Crystal record: ScNbFeGe2 (C2/m)

ScNbFeGe2 was derived from ScHfFeSi2 (C2/m) by replacing Hf by Nb, then replacing Si by Ge.

Method
Structure relaxed by r2SCAN in our DFT code. Also run on that structure: the hybrid HSE06 (our DFT code) and the hybrid HISS+SOC (our DFT code). Relaxed separately: PBEsol (our DFT code).

Computing times, on virtual CPUs of a shared AMD EPYC server
Method | k-points | One run
r2SCAN (our DFT code) | 9×9×4 | 2 min on 1 CPU
r2SCAN (VASP) | 9×9×4 | not given
PBEsol (our DFT code) | 9×9×4 | 80 s on 1 CPU
v2-sregTM (VASP) | 9×9×4 | not given
r2SCAN+rVV10 (our DFT code) | 9×9×4 | 85 s on 1 CPU
HSE06 (our DFT code) | 9×9×4 | 70 s on 8 CPUs
HISS+SOC (our DFT code) | 9×9×4 | 10 min on 16 CPUs
PBEsol+DMFT (w2dynamics) | 10×10×10 | not given
One run is the wall time to compute the 10-atom cell from scratch, at fixed geometry with those k-points, plus any analysis of its bands, orbitals and charges, which differs between methods. DMFT's k-points and times are for primitive cells, which can have fewer atoms, and one run covers its bands and all the iterations of its loop.

The properties listed below are for a state with no moment on Fe. HSE06 tends to make a metal's bands too wide and its moments too large, so a GGA is often nearer to measurement. HISS+SOC tends to make a metal's bands too wide and its moments too large, so a GGA is often nearer to measurement. HISS is a doubly range-separated hybrid on PBE, with exact exchange only at middle range. The density of states is a broadened average over interpolated bands, and can be 20% or more from the value at the Fermi level itself. A review of the runs doubts the density of states, as the average over energy may be far from the value at the Fermi level itself, and can even change the other way.

Structure
data_ScNbFeGe2
_symmetry_space_group_name_H-M 'C2/m'
_symmetry_Int_Tables_number 12
_cell_length_a 9.997
_cell_length_b 3.848
_cell_length_c 9.44
_cell_angle_alpha 90
_cell_angle_beta 117.67
_cell_angle_gamma 90
loop_
_atom_site_label
_atom_site_fract_x
_atom_site_fract_y
_atom_site_fract_z
Ge1 0.3535 0 0.418
Ge2 0.4797 0 0.13
Sc1 0.1863 0 0.1068
Fe1 0.2853 0 0.6219
Nb1 0.0105 0 0.3408

Stability
At 0 K, the machine-learned potential MACE-MPA-0 finds no imaginary vibration in a supercell of 40 atoms.

Properties
Property | Method and value
Formation energy (eV/atom) | r2SCAN gives −0.429, PBEsol gives −0.574
Volume per atom (Å³) | r2SCAN gives 16.08, PBEsol gives 15.77
Density of states within 0.4 eV of E_F (states/eV per atom) | r2SCAN gives 0.67, HSE06 gives 0.48, PBEsol gives 0.73, HISS+SOC gives 0.41

It has no band gap in r2SCAN, and the states at the Fermi level are mainly Fe d, Sc d and Nb d. It has none in HSE06 or HISS+SOC either. Dynamical mean-field theory (PBEsol+DMFT in w2dynamics; U = 6.6 eV and J = 0.82 eV on Fe d; U = 3 eV and J = 0.48 eV on Nb d) describes the paramagnet at 600 K. Such results depend on U and J. The paramagnet is a Fermi liquid. It has a mass enhancement of 1.3 and no large unscreened d moment.